Relaxed structures: Mg2Y

Films of Mg2Y with (001) faces were cut to different thicknesses. Each has the bulk's composition, and bare surfaces. The in-plane lattice was held at the bulk's, and all atoms relaxed.

Mg2Y (I41/amd), relaxed in PBEsol:
{"group": "I4_1/amd", "origin": 2, "cell": {"a": 4.695, "c": 27.864}, "sites": [["Mg", "8e", 0, 0.25, 0.1237], ["Mg", "8e", 0, 0.25, 0.2927], ["Y", "8e", 0, 0.25, 0.7932]]}

The (001) surface of Mg2Y (I41/amd), 6.9 Å film, relaxed in r2SCAN:
6
Lattice="4.7584 0.0002 0 -0.0002 4.7584 0 0 0 17.5067" pbc="T T F"
Y 2.379 2.379 6.563
Mg 0 0 6.824
Mg 2.379 0 8.753
Mg 0 2.379 8.753
Mg 0 0 10.682
Y 2.379 2.379 10.944

The (001) surface of Mg2Y (I41/amd), 6.9 Å film, relaxed in PBEsol:
6
Lattice="4.6951 0.0002 0 -0.0002 4.6951 0 0 0 17.5067" pbc="T T F"
Y 2.347 2.348 6.569
Mg 0 0 6.781
Mg 2.348 0 8.753
Mg 0 2.348 8.753
Mg 0 0 10.726
Y 2.347 2.348 10.938

The (001) surface of Mg2Y (I41/amd), 13.8 Å film, relaxed in r2SCAN:
12
Lattice="4.7584 0.0002 0 -0.0002 4.7584 0 0 0 24.3828" pbc="T T F"
Y 2.379 2.379 6.489
Mg 0 0 6.761
Mg 2.379 0 8.731
Mg 0 2.379 8.772
Mg 0 0 10.988
Y 2.379 2.379 10.97
Mg 2.379 0 13.394
Y 0 2.379 13.413
Mg 2.379 2.379 15.611
Mg 0 0 15.652
Mg 2.379 0 17.622
Y 0 2.379 17.894

The (001) surface of Mg2Y (I41/amd), 13.8 Å film, relaxed in PBEsol:
12
Lattice="4.6951 0.0002 0 -0.0002 4.6951 0 0 0 24.3828" pbc="T T F"
Y 2.347 2.348 6.462
Mg 0 0 6.681
Mg 2.348 0 8.72
Mg 0 2.348 8.758
Mg 0 0 11.018
Y 2.347 2.348 10.982
Mg 2.348 0 13.365
Y 0 2.348 13.401
Mg 2.347 2.348 15.625
Mg 0 0 15.663
Mg 2.348 0 17.702
Y 0 2.348 17.921

The (001) surface of Mg2Y (I41/amd), 20.6 Å film, relaxed in r2SCAN:
18
Lattice="4.7584 0.0002 0 -0.0002 4.7584 0 0 0 31.2589" pbc="T T F"
Y 2.379 2.379 6.44
Mg 0 0 6.738
Mg 2.379 0 8.693
Mg 0 2.379 8.734
Mg 0 0 10.942
Y 2.379 2.379 10.937
Mg 2.379 0 13.346
Y 0 2.379 13.381
Mg 2.379 2.379 15.587
Mg 0 0 15.672
Mg 2.379 0 17.913
Y 0 2.379 17.878
Y 0 0 20.322
Mg 2.379 2.379 20.317
Mg 0 2.379 22.525
Mg 2.379 0 22.566
Mg 2.379 2.379 24.521
Y 0 0 24.819

The (001) surface of Mg2Y (I41/amd), 20.6 Å film, relaxed in PBEsol:
18
Lattice="4.6951 0.0002 0 -0.0002 4.6951 0 0 0 31.2589" pbc="T T F"
Y 2.347 2.348 6.393
Mg 0 0 6.632
Mg 2.348 0 8.673
Mg 0 2.348 8.708
Mg 0 0 10.971
Y 2.347 2.348 10.95
Mg 2.348 0 13.332
Y 0 2.348 13.376
Mg 2.347 2.348 15.589
Mg 0 0 15.67
Mg 2.348 0 17.927
Y 0 2.348 17.883
Y 0 0 20.309
Mg 2.347 2.348 20.288
Mg 2.348 0 22.586
Mg 0 2.348 22.551
Mg 2.347 2.348 24.627
Y 0 0 24.866
